Computed properties of UZnGa (P63/mmc)

UZnGa was built from UCuGa (P63/mmc) by replacing Cu by Zn.

How was it computed?
The geometry is from PBEsol (our DFT code, 420 eV cutoff) under symmetry constraints. Values from the hybrid HSE06 (our DFT code) follow a separate relaxation.

Computing times, on virtual CPUs of a shared AMD EPYC server
Method | k-points | One run
PBEsol (our DFT code) | 9×9×7 | 87 s on 1 CPU
TM (VASP) | 9×9×7 | not given
r2SCAN (our DFT code) | 9×9×7 | 79 s on 1 CPU
HSE06 (our DFT code) | 7×7×6 | 3 min on 8 CPUs
One run is the wall time to compute the 6-atom cell from scratch, at fixed geometry with those k-points, plus any analysis of its bands, orbitals and charges, which differs between methods.

A machine-learned potential finds that this structure, once disturbed, distorts and gains at least 9 meV per atom. In compounds of U, Np and Pu the orbital moment opposes the spin and is usually the larger, so a spin moment doesn't compare with a measured moment. Several 5f metals to which DFT gives moments, such as δ-Pu and UAl2, really have no magnetic order. Spin-orbit coupling is strong in a 5f shell, and a method leaves it out unless its name or settings say otherwise. PBEsol: Without a Hubbard U, the 5f levels lie too near the Fermi level, and PBEsol's volumes for magnetic 5f compounds are typically 4 to 5% below the measured ones. HSE06: A partly filled 5f shell can settle in one of several states, which need not be the lowest, nor the same in every cell. HSE06 tends to make a metal's bands too wide and its moments too large, so a GGA is often nearer to measurement. Bulk UZnGa was computed with parallel spins. At its relaxed geometry under PBEsol, the lower of two antiparallel starts ends about 20 meV per magnetic atom higher, and no other order was tried.

Where are the atoms?
The crystal is hexagonal (P63/mmc). Its primitive cell in POSCAR format:
UZnGa
1.0
4.6498 0 0
-2.3249 4.0268 0
0 0 5.6431
Zn Ga U
2 2 2
Direct
0.6667 0.3333 0.25
0.3333 0.6667 0.75
0.6667 0.3333 0.75
0.3333 0.6667 0.25
0 0 0.5
0 0 0

What does the calculation predict?
Method | Formation energy (eV/atom) | Spin moment per atom (μB) | Volume per atom (Å³) | Bulk modulus (GPa)
PBEsol | −0.068 | 0.76 | 17.61 | 106
HSE06 | n/a | 0.96 | n/a | n/a

It has no band gap in PBEsol, and the states at the Fermi level are mainly U f. It has none in HSE06 either.

What is known of its stability?
At 0 K, PBEsol finds it unstable, with imaginary vibration at the zone centre (down to 33i cm⁻¹).